Relaxed structures: RuN2

Films of RuN2 with (001) faces were cut to different thicknesses. Each has the bulk's composition, and bare surfaces. The in-plane lattice was held at the bulk's, and all atoms relaxed.

RuN2 (Pnnm), relaxed in optPBE-vdW (VASP):
{"group": "Pnnm", "cell": {"a": 4.11, "b": 4.929, "c": 2.73}, "sites": [["N", "4g", 0.1221, 0.4084, 0], ["Ru", "2a", 0, 0, 0]]}

The (001) surface of RuN2 (Pnnm), 4.0 Å film, relaxed in r2SCAN (our DFT code):
9
Lattice="4.0662 0 0 0 4.887 0 0 0 15.6733" pbc="T T F"
N 2.477 0.438 6.547
N 1.59 4.449 6.547
Ru 2.033 2.443 6.601
Ru 0 0 7.837
N 0.508 1.974 7.837
N 3.558 2.913 7.837
N 2.477 0.438 9.126
Ru 2.033 2.443 9.072
N 1.59 4.449 9.126

The (001) surface of RuN2 (Pnnm), 4.0 Å film, relaxed in PBEsol (our DFT code):
9
Lattice="4.0614 0 0 0 4.8578 0 0 0 15.6733" pbc="T T F"
N 2.477 0.446 6.567
Ru 2.031 2.429 6.614
N 1.585 4.412 6.567
Ru 0 0 7.837
N 0.507 1.956 7.837
N 3.554 2.902 7.837
N 2.477 0.446 9.106
Ru 2.031 2.429 9.06
N 1.585 4.412 9.106

The (001) surface of RuN2 (Pnnm), 4.0 Å film, relaxed in optPBE-vdW (VASP):
9
Lattice="4.1103 0 0 0 4.9287 0 0 0 15.6733" pbc="T T F"
N 2.501 0.446 6.533
N 1.609 4.483 6.533
Ru 2.055 2.464 6.586
Ru 0 0 7.837
N 0.511 1.986 7.837
N 3.599 2.943 7.837
N 2.501 0.446 9.141
Ru 2.055 2.464 9.087
N 1.609 4.483 9.141

The (001) surface of RuN2 (Pnnm), 4.0 Å film, relaxed in r2SCAN+SOC (our DFT code):
9
Lattice="4.0666 0 0 0 4.8875 0 0 0 15.6733" pbc="T T F"
N 2.477 0.438 6.547
N 1.59 4.45 6.547
Ru 2.033 2.444 6.601
Ru 0 0 7.837
N 0.508 1.974 7.837
N 3.558 2.913 7.837
N 2.477 0.438 9.126
Ru 2.033 2.444 9.073
N 1.59 4.45 9.126

The (001) surface of RuN2 (Pnnm), 4.0 Å film, relaxed in HSE06 (our DFT code):
9
Lattice="4.0285 0 0 0 4.868 0 0 0 15.6733" pbc="T T F"
N 2.456 0.429 6.574
Ru 2.014 2.434 6.6
N 1.572 4.439 6.574
Ru 0 0 7.837
N 0.513 1.979 7.837
N 3.516 2.889 7.837
N 2.456 0.429 9.099
Ru 2.014 2.434 9.073
N 1.572 4.439 9.099

The (001) surface of RuN2 (Pnnm), 4.0 Å film, relaxed in WC (SIESTA):
9
Lattice="4.0815 0 0 0 4.8824 0 0 0 15.6733" pbc="T T F"
N 2.501 0.459 6.559
Ru 2.041 2.441 6.601
N 1.58 4.424 6.559
Ru 0 0 7.837
N 0.521 1.955 7.837
N 3.561 2.927 7.837
N 2.501 0.459 9.114
Ru 2.041 2.441 9.072
N 1.58 4.424 9.114

The (001) surface of RuN2 (Pnnm), 5.3 Å film, relaxed in r2SCAN (our DFT code):
12
Lattice="4.0662 0 0 0 4.887 0 0 0 17.01" pbc="T T F"
N 2.462 0.458 6.555
Ru 2.033 2.443 6.642
N 1.604 4.429 6.555
Ru 0 0 7.797
N 0.499 1.991 7.788
N 3.567 2.896 7.788
N 2.532 0.453 9.222
Ru 2.033 2.443 9.213
N 1.534 4.434 9.222
Ru 0 0 10.368
N 0.429 1.985 10.455
N 3.637 2.902 10.455

The (001) surface of RuN2 (Pnnm), 5.3 Å film, relaxed in PBEsol (our DFT code):
12
Lattice="4.0614 0 0 0 4.8578 0 0 0 17.01" pbc="T T F"
N 2.462 0.466 6.58
N 1.599 4.392 6.58
Ru 2.031 2.429 6.663
Ru 0 0 7.798
N 0.499 1.973 7.795
N 3.562 2.885 7.795
N 2.53 0.456 9.215
Ru 2.031 2.429 9.212
N 1.532 4.402 9.215
Ru 0 0 10.347
N 0.432 1.963 10.43
N 3.63 2.895 10.43

The (001) surface of RuN2 (Pnnm), 5.3 Å film, relaxed in optPBE-vdW (VASP):
12
Lattice="4.1103 0 0 0 4.9287 0 0 0 17.01" pbc="T T F"
N 2.488 0.465 6.532
N 1.623 4.464 6.532
Ru 2.055 2.464 6.616
Ru 0 0 7.791
N 0.505 2.005 7.781
N 3.606 2.924 7.781
N 2.56 0.459 9.229
Ru 2.055 2.464 9.219
N 1.551 4.469 9.229
Ru 0 0 10.394
N 0.432 2 10.478
N 3.678 2.929 10.478

The (001) surface of RuN2 (Pnnm), 5.3 Å film, relaxed in r2SCAN+SOC (our DFT code):
12
Lattice="4.0666 0 0 0 4.8875 0 0 0 17.01" pbc="T T F"
N 2.462 0.458 6.555
Ru 2.033 2.444 6.641
N 1.604 4.429 6.555
Ru 0 0 7.797
N 0.499 1.991 7.787
N 3.568 2.896 7.787
N 2.532 0.453 9.223
Ru 2.033 2.444 9.213
N 1.534 4.435 9.223
Ru 0 0 10.369
N 0.429 1.986 10.455
N 3.637 2.902 10.455

The (001) surface of RuN2 (Pnnm), 5.3 Å film, relaxed in HSE06 (our DFT code):
12
Lattice="4.0285 0 0 0 4.868 0 0 0 17.01" pbc="T T F"
N 2.441 0.447 6.588
Ru 2.014 2.434 6.644
N 1.588 4.421 6.588
Ru 0 0 7.809
N 0.502 1.99 7.799
N 3.527 2.878 7.799
N 2.516 0.444 9.211
Ru 2.014 2.434 9.201
N 1.512 4.423 9.211
Ru 0 0 10.366
N 0.427 1.987 10.422
N 3.602 2.881 10.422

The (001) surface of RuN2 (Pnnm), 5.3 Å film, relaxed in WC (SIESTA):
12
Lattice="4.0815 0 0 0 4.8824 0 0 0 17.01" pbc="T T F"
N 2.489 0.478 6.583
Ru 2.041 2.441 6.636
N 1.592 4.404 6.583
Ru 0 0 7.796
N 0.51 1.973 7.779
N 3.571 2.909 7.779
N 2.551 0.468 9.231
Ru 2.041 2.441 9.214
N 1.53 4.414 9.231
Ru 0 0 10.374
N 0.449 1.963 10.427
N 3.633 2.92 10.427

The (001) surface of RuN2 (Pnnm), 6.7 Å film, relaxed in r2SCAN (our DFT code):
15
Lattice="4.0662 0 0 0 4.887 0 0 0 18.3466" pbc="T T F"
N 2.461 0.452 6.551
Ru 2.033 2.443 6.593
N 1.605 4.435 6.551
N 0.509 1.989 7.785
N 3.557 2.898 7.785
Ru 0 0 7.855
N 2.542 0.434 9.173
Ru 2.033 2.443 9.173
N 1.525 4.453 9.173
Ru 0 0 10.492
N 0.509 1.989 10.562
N 3.557 2.898 10.562
N 2.461 0.452 11.795
Ru 2.033 2.443 11.753
N 1.605 4.435 11.795

The (001) surface of RuN2 (Pnnm), 6.7 Å film, relaxed in PBEsol (our DFT code):
15
Lattice="4.0614 0 0 0 4.8578 0 0 0 18.3466" pbc="T T F"
N 2.462 0.458 6.592
Ru 2.031 2.429 6.621
N 1.599 4.4 6.592
N 0.509 1.972 7.8
N 3.553 2.886 7.8
Ru 0 0 7.864
N 2.538 0.437 9.173
Ru 2.031 2.429 9.173
N 1.523 4.421 9.173
Ru 0 0 10.483
N 0.509 1.972 10.546
N 3.553 2.886 10.546
Ru 2.031 2.429 11.726
N 2.462 0.458 11.755
N 1.599 4.4 11.755

The (001) surface of RuN2 (Pnnm), 6.7 Å film, relaxed in optPBE-vdW (VASP):
15
Lattice="4.1103 0 0 0 4.9287 0 0 0 18.3466" pbc="T T F"
N 2.487 0.458 6.528
N 1.623 4.471 6.528
Ru 2.055 2.464 6.563
Ru 0 0 7.842
N 0.514 2.004 7.772
N 3.596 2.925 7.772
N 2.569 0.441 9.173
Ru 2.055 2.464 9.173
N 1.541 4.488 9.173
Ru 0 0 10.505
N 0.514 2.004 10.574
N 3.596 2.925 10.574
N 2.487 0.458 11.819
Ru 2.055 2.464 11.784
N 1.623 4.471 11.819

The (001) surface of RuN2 (Pnnm), 6.7 Å film, relaxed in r2SCAN+SOC (our DFT code):
15
Lattice="4.0666 0 0 0 4.8875 0 0 0 18.3466" pbc="T T F"
N 2.461 0.452 6.55
N 1.605 4.436 6.55
Ru 2.033 2.444 6.593
N 0.509 1.989 7.785
N 3.558 2.898 7.785
Ru 0 0 7.854
N 2.542 0.434 9.173
Ru 2.033 2.444 9.173
N 1.525 4.453 9.173
Ru 0 0 10.493
N 0.509 1.989 10.562
N 3.558 2.898 10.562
N 2.461 0.452 11.797
Ru 2.033 2.444 11.754
N 1.605 4.436 11.797

The (001) surface of RuN2 (Pnnm), 6.7 Å film, relaxed in HSE06 (our DFT code):
15
Lattice="4.0285 0 0 0 4.868 0 0 0 18.3466" pbc="T T F"
N 2.438 0.441 6.573
Ru 2.014 2.434 6.593
N 1.59 4.427 6.573
N 0.512 1.986 7.791
N 3.516 2.882 7.791
Ru 0 0 7.869
N 2.521 0.432 9.173
Ru 2.014 2.434 9.173
N 1.507 4.436 9.173
Ru 0 0 10.478
N 0.512 1.986 10.556
N 3.516 2.882 10.556
N 2.438 0.441 11.774
Ru 2.014 2.434 11.753
N 1.59 4.427 11.774

The (001) surface of RuN2 (Pnnm), 6.7 Å film, relaxed in WC (SIESTA):
15
Lattice="4.0815 0 0 0 4.8824 0 0 0 18.3466" pbc="T T F"
N 2.488 0.47 6.573
Ru 2.041 2.441 6.604
N 1.594 4.412 6.573
Ru 0 0 7.846
N 0.52 1.972 7.795
N 3.561 2.911 7.795
N 2.561 0.446 9.173
Ru 2.041 2.441 9.173
N 1.52 4.436 9.173
Ru 0 0 10.5
N 0.52 1.972 10.551
N 3.561 2.911 10.551
Ru 2.041 2.441 11.742
N 2.488 0.47 11.773
N 1.594 4.412 11.773
